Relaxed structures: PbGe

In PbGe, every Ge atom was replaced by Si or Sn. Each began in the structure of PbGe, and the atoms and the lattice relaxed within its symmetry.

PbGe (P3m1), relaxed in PBEsol (GPAW):
{"group": "P3m1", "cell": {"a": 3.932, "c": 11.824}, "sites": [["Ge", "1a", 0, 0, 0.7141], ["Ge", "1c", "2/3", "1/3", 0.259], ["Ge", "1c", "2/3", "1/3", 0.6152], ["Pb", "1a", 0, 0, 0.1113], ["Pb", "1a", 0, 0, 0.415], ["Pb", "1c", "2/3", "1/3", 0.8854]]}

PbSi (P3m1), relaxed in PBEsol (GPAW):
{"group": "P3m1", "cell": {"a": 3.79, "c": 11.984}, "sites": [["Pb", "1a", 0, 0, 0.1152], ["Pb", "1a", 0, 0, 0.4155], ["Pb", "1c", "2/3", "1/3", 0.8817], ["Si", "1a", 0, 0, 0.7032], ["Si", "1c", "2/3", "1/3", 0.2616], ["Si", "1c", "2/3", "1/3", 0.6228]]}

PbSn (P3m1), unstable to distortion according to a learned potential, relaxed in PBEsol (GPAW):
{"group": "P3m1", "cell": {"a": 4.211, "c": 11.994}, "sites": [["Pb", "1a", 0, 0, 0.0953], ["Pb", "1a", 0, 0, 0.4148], ["Pb", "1c", "2/3", "1/3", 0.9027], ["Sn", "1a", 0, 0, 0.7384], ["Sn", "1c", "2/3", "1/3", 0.2515], ["Sn", "1c", "2/3", "1/3", 0.5974]]}

PbSn (P3m1), held on the lattice of PbGe, relaxed in PBEsol (GPAW):
{"group": "P3m1", "cell": {"a": 3.932, "c": 11.823}, "sites": [["Pb", "1a", 0, 0, 0.0893], ["Pb", "1a", 0, 0, 0.4185], ["Pb", "1c", "2/3", "1/3", 0.9085], ["Sn", "1a", 0, 0, 0.7414], ["Sn", "1c", "2/3", "1/3", 0.2521], ["Sn", "1c", "2/3", "1/3", 0.5902]]}
